Ho3Ni6Ge2 (Im-3m)

The starting structure is that of Er3Ni6Si2 (Im-3m), with Er replaced by Ho, and Si replaced by Ge.

Method
VASP relaxed the atoms and the lattice in PBE, with PBE PAW potentials (Ni_pv, Ge_d, Ho_3), a 520 eV cutoff, Gaussian smearing of 0.1 eV and 4×4×4 k-points along the computed cell's own vectors. The spins are collinear and spin–orbit coupling is left out, so no moment has an orbital part. An atom's moment is the part within a sphere round it, so the atoms' moments needn't add up to the cell's.

Computing times, on virtual CPUs of a shared server
Method | k-points | Work | Runs | Total CPU time
PBE (VASP) | 4×4×4 | 1 cell of 22 atoms, relaxed | 4 | 4.6 h
A total includes any relaxation, mostly from another method's geometry, and further runs for band edges, spin states, other properties or references, whose cells and meshes can differ.

The 4f electrons of Ho are frozen in the core, as in Ho³⁺, so no computed moment includes theirs. By Hund's rules the free ion has 10 μB, from spin and orbit together, and a crystal's field can lower that. The PBE formation energy is against the pure elements, each relaxed by the same method, and has no fitted corrections. In a test on known compounds, such values lay typically 0.05 eV per atom from measured enthalpies, and over 0.18 in one case of ten. It doesn't show whether the crystal is stable against other compounds.

Results
Property | Method and value
Net spin moment of the 22-atom cell, without the 4f electrons of Ho | PBE gives 0.00 μB
Formation energy | PBE gives −0.596 eV/atom
Volume | PBE gives 15.59 Å³ per atom

In PBE the state given has no atom with a moment of 0.1 μB or more, and no gap or one of under 0.1 eV. Its spins started with sizes of 1.5 μB on Ni. The crystal was first relaxed from a start with parallel spins, and two other patterns of signs were then tried at that geometry. Both ended with much the same moments as the first. An order that wasn't tried may lie lower. The relaxation kept the symmetry of the atoms and their starting spins. Any distortions of under 0.02 Å were then averaged out.

Structure
The crystal is cubic (Im-3m). Its 22-atom cell in fractional coordinates:
a, b, c = 7.638, 7.638, 7.638 Å; α, β, γ = 109.47°, 109.47°, 109.47°
Ni 0.3355 0.3355 0.671
Ni 0.6645 0 0.3355
Ni 0 0.6645 0.3355
Ni 0.6645 0.3355 0
Ni 0.3355 0.671 0.3355
Ni 0 0.3355 0.6645
Ni 0.3355 0.6645 0
Ni 0.3355 0 0.6645
Ni 0.671 0.3355 0.3355
Ni 0.6645 0.6645 0.329
Ni 0.6645 0.329 0.6645
Ni 0.329 0.6645 0.6645
Ge 0 0 0.5
Ge 0 0.5 0
Ge 0.5 0 0
Ge 0.5 0.5 0.5
Ho 0.7135 0.7135 0
Ho 0.2865 0 0.2865
Ho 0 0.2865 0.2865
Ho 0.2865 0.2865 0
Ho 0.7135 0 0.7135
Ho 0 0.7135 0.7135

Spin moments in μB, without the 4f electrons of Ho, in the same order of atoms:
PBE: 0.00 0.00 0.00 0.00 0.00 0.00 0.00 0.00 0.00 0.00 0.00 0.00 0.00 0.00 0.00 0.00 0.00 0.00 0.00 0.00 0.00 0.00